Tetragonal BeHgSn2As4 from first principles

BeHgSn2As4 was derived from BeZnSn2As4 (I-42m) by replacing Zn by Hg.

The geometry is from r2SCAN (our DFT code, 500 eV cutoff) under symmetry constraints. Values from the hybrid HSE06 (our DFT code), PBEsol (our DFT code) and the machine-learned potential MACE-MPA-0 follow a separate relaxation.

Computing times, on virtual CPUs of a shared Intel Xeon server
Method | k-points | One run
r2SCAN (our DFT code) | 9×9×9 | 2.7 min on 2 CPUs
r2SCAN (VASP) | 9×9×9 | not given
PBEsol (our DFT code) | 9×9×9 | 3.3 min on 1 CPU
rSCAN (VASP) | 9×9×9 | not given
LMBJ (VASP) | 9×9×9 | not given
ωB97X (VASP) | 3×3×3 | not given
HSE06 (our DFT code) | 9×9×9 | 2.3 min on 16 CPUs
MACE-MPA-0 | n/a | under 1 s on 1 CPU
One run is the wall time to compute the 8-atom cell from scratch, at fixed geometry with those k-points, plus any analysis of its bands, orbitals and charges, which differs between methods. Semilocal runs correct the energies, forces and stresses of ωB97X (VASP) for a coarse k-mesh, and a single run's time leaves them out.

Spin-orbit coupling is left out of the properties listed below, though the crystal holds Hg.

data_BeHgSn2As4
_symmetry_space_group_name_H-M 'I-42m'
_symmetry_Int_Tables_number 121
_cell_length_a 5.895
_cell_length_b 5.895
_cell_length_c 11.531
_cell_angle_alpha 90
_cell_angle_beta 90
_cell_angle_gamma 90
loop_
_atom_site_label
_atom_site_fract_x
_atom_site_fract_y
_atom_site_fract_z
Be1 0 0 0
Hg1 0 0 0.5
As1 0.2764 0.2764 0.3883
Sn1 0 0.5 0.25

Be has 4 As at 2.27 Å; Sn has 4 As at 2.63 Å; Hg has 4 As at 2.64 Å.

At 0 K, r2SCAN finds no imaginary vibration at the zone centre.

Property | r2SCAN | HSE06 | PBEsol | MACE-MPA-0
Band gap (eV) | 0.11 | 0.44 | 0.00 | n/a
Formation energy (eV/atom) | −0.147 | −0.159 | −0.074 | −0.070
Volume per atom (Å³) | 25.04 | 24.93 | 24.69 | 25.79
Bulk modulus (GPa) | n/a | n/a | 62 | 56
Harmonic-mean electron mass (m_e) | n/a | 0.036 | n/a | n/a
Harmonic-mean hole mass (m_e) | n/a | 0.09 | n/a | n/a

The r2SCAN gap is so narrow that the bands may be crossed or inverted. ωB97X typically makes a semiconductor's gap 4.2 eV too wide. The hybrid ωB97X in the program VASP disagrees on the band gap, giving 4.27 eV.